Relaxed structures: LiBiPb2O6

In LiBiPb2O6, one Pb atom in 6 (site 2 of 2) was replaced by Zr, Hf or Ta. All runs used one cell of 30 atoms, in which the atoms and the lattice relaxed.

Zr substituting for Pb (site 2 of 2) in LiBiPb2O6 (R3), 1 in 6, relaxed in PBEsol (VASP):
30
Lattice="-2.8653 -4.9629 0 2.8653 -4.9629 0 0 0 14.5613" pbc="T T T"
Li 0 -3.309 0.395
O -0.735 -8.471 1.392
O 1.973 -6.327 1.392
O -1.238 -5.054 1.392
Pb 0 -6.617 2.21
Bi 0 0 3.097
O 0.973 -7.894 3.78
O -1.592 -6.822 3.78
O 0.619 -5.136 3.78
Pb 0 -3.309 4.706
Li 0 -6.617 5.182
O -1.049 -4.599 6.229
O 1.642 -3.572 6.229
O -0.593 -1.755 6.229
Zr 0 0 7.119
Bi 0 -3.309 7.894
O 0.596 -8.441 8.572
O -1.878 -6.222 8.572
O 1.282 -5.189 8.572
Pb 0 -6.617 9.503
Li 0 0 10.112
O -0.898 -7.989 11.066
O 1.637 -6.709 11.066
O -0.739 -5.153 11.066
Pb 0 -3.309 11.917
Bi 0 -6.617 12.753
O 0.964 -4.601 13.477
O -1.601 -3.497 13.477
O 0.637 -1.827 13.477
Pb 0 0 14.392

Hf substituting for Pb (site 2 of 2) in LiBiPb2O6 (R3), 1 in 6, relaxed in PBEsol (VASP):
30
Lattice="-2.8618 -4.9569 0 2.8618 -4.9569 0 0 0 14.548" pbc="T T T"
Li 0 -3.305 0.401
O -0.74 -8.461 1.393
O 1.974 -6.324 1.393
O -1.234 -5.042 1.393
Pb 0 -6.609 2.209
Bi 0 0 3.105
O 0.972 -7.882 3.781
O -1.588 -6.815 3.781
O 0.616 -5.131 3.781
Pb 0 -3.305 4.709
Li 0 -6.609 5.18
O -1.068 -4.583 6.231
O 1.641 -3.59 6.231
O -0.573 -1.741 6.231
Hf 0 0 7.134
Bi 0 -3.305 7.882
O 0.582 -8.436 8.55
O -1.873 -6.2 8.55
O 1.291 -5.192 8.55
Pb 0 -6.609 9.484
Li 0 0 10.109
O -0.898 -7.982 11.046
O 1.638 -6.7 11.046
O -0.74 -5.145 11.046
Pb 0 -3.305 11.903
Bi 0 -6.609 12.735
O 0.964 -4.597 13.461
O -1.601 -3.493 13.461
O 0.637 -1.824 13.461
Pb 0 0 14.384

Ta substituting for Pb (site 2 of 2) in LiBiPb2O6 (R3), 1 in 6, relaxed in PBEsol (VASP):
30
Lattice="-2.8629 -4.9588 0 2.8629 -4.9588 0 0 0 14.7578" pbc="T T T"
Li 0 -3.306 0.403
O -0.769 -8.457 1.343
O 1.982 -6.355 1.343
O -1.213 -5.023 1.343
Pb 0 -6.612 2.194
Bi 0 0 3.063
O 0.949 -7.874 3.827
O -1.568 -6.803 3.827
O 0.618 -5.158 3.827
Pb 0 -3.306 4.702
Li 0 -6.612 5.089
O -1.175 -4.588 6.467
O 1.698 -3.682 6.467
O -0.523 -1.648 6.467
Ta 0 0 7.328
Bi 0 -3.306 8.019
O 0.594 -8.465 8.718
O -1.902 -6.199 8.718
O 1.308 -5.171 8.718
Pb 0 -6.612 9.672
Li 0 0 10.359
O -0.9 -7.994 11.186
O 1.647 -6.7 11.186
O -0.747 -5.141 11.186
Pb 0 -3.306 12.08
Bi 0 -6.612 12.914
O 0.975 -4.608 13.604
O -1.615 -3.499 13.604
O 0.64 -1.811 13.604
Pb 0 0 14.576
